Relaxed structures: TiCu

In TiCu, every Ti atom was replaced by Al, Nb or Ta. Each began in the structure of TiCu, and the atoms and the lattice relaxed within its symmetry.

TiCu (Pm-3m), unstable to distortion according to a learned potential, relaxed in LAK (VASP):
{"group": "Pm-3m", "cell": {"a": 3.102}, "sites": [["Cu", "1b", 0.5, 0.5, 0.5], ["Ti", "1a", 0, 0, 0]]}

NbCu (Pm-3m), unstable to distortion according to a learned potential, relaxed in LAK (VASP):
{"group": "Pm-3m", "cell": {"a": 3.171}, "sites": [["Cu", "1b", 0.5, 0.5, 0.5], ["Nb", "1a", 0, 0, 0]]}

TaCu (Pm-3m), unstable to distortion according to a learned potential, relaxed in LAK (VASP):
{"group": "Pm-3m", "cell": {"a": 3.144}, "sites": [["Cu", "1b", 0.5, 0.5, 0.5], ["Ta", "1a", 0, 0, 0]]}

AlCu (Pm-3m), held on the lattice of TiCu, relaxed in PBEsol (VASP):
{"group": "Pm-3m", "cell": {"a": 3.035}, "sites": [["Al", "1a", 0, 0, 0], ["Cu", "1b", 0.5, 0.5, 0.5]]}

AlCu (Pm-3m), held on the lattice of TiCu, relaxed in LAK (VASP):
{"group": "Pm-3m", "cell": {"a": 3.102}, "sites": [["Al", "1a", 0, 0, 0], ["Cu", "1b", 0.5, 0.5, 0.5]]}
